Relaxed structures: Nb2W3Mo2

Films of Nb2W3Mo2 with (100) faces were cut to different thicknesses. Each has the bulk's composition, and bare surfaces. Indices refer to the conventional cell of the ordered crystal (C2/m). The in-plane lattice was held at the bulk's, and all atoms relaxed.

The (100) surface of Nb2W3Mo2 (C2/m), 4.9 Å film, relaxed in LDA (GPAW):
7
Lattice="3.1465 0 0 0 7.0597 0 0 0 17.21" pbc="T T F"
Nb 1.573 2.062 6.617
W 0 0.064 7.333
Mo 1.573 4.98 7.91
W 0 2.814 8.605
Mo 1.573 0.649 9.3
W 0 5.564 9.877
Nb 1.573 3.566 10.593

The (100) surface of Nb2W3Mo2 (C2/m), 9.9 Å film, relaxed in LDA (GPAW):
14
Lattice="3.1465 0 0 0 7.0597 0 0 0 22.1414" pbc="T T F"
Nb 1.573 2.022 6.631
W 0 7.049 7.336
Mo 1.573 4.998 7.896
W 0 2.826 8.574
Mo 1.573 0.675 9.33
W 0 5.643 10.002
Nb 1.573 3.54 10.686
Nb 0 1.373 11.455
W 1.573 6.33 12.14
Mo 0 4.238 12.812
W 1.573 2.087 13.568
Mo 0 6.975 14.245
W 1.573 4.924 14.806
Nb 0 2.892 15.51

The (100) surface of Nb2W3Mo2 (C2/m), 14.8 Å film, relaxed in LDA (GPAW):
21
Lattice="3.1465 0 0 0 7.0597 0 0 0 27.0727" pbc="T T F"
Nb 1.573 2.004 6.634
W 0 7.043 7.326
Mo 1.573 4.994 7.904
W 0 2.82 8.566
Mo 1.573 0.672 9.331
W 0 5.64 9.995
Nb 1.573 3.538 10.695
Nb 0 1.375 11.439
W 1.573 6.316 12.143
Mo 0 4.234 12.836
W 1.573 2.099 13.536
Mo 0 7.023 14.237
W 1.573 4.942 14.929
Nb 0 2.823 15.634
Nb 1.573 0.66 16.377
W 0 5.618 17.078
Mo 1.573 3.525 17.742
W 0 1.378 18.507
Mo 1.573 6.264 19.168
W 0 4.214 19.747
Nb 1.573 2.194 20.439
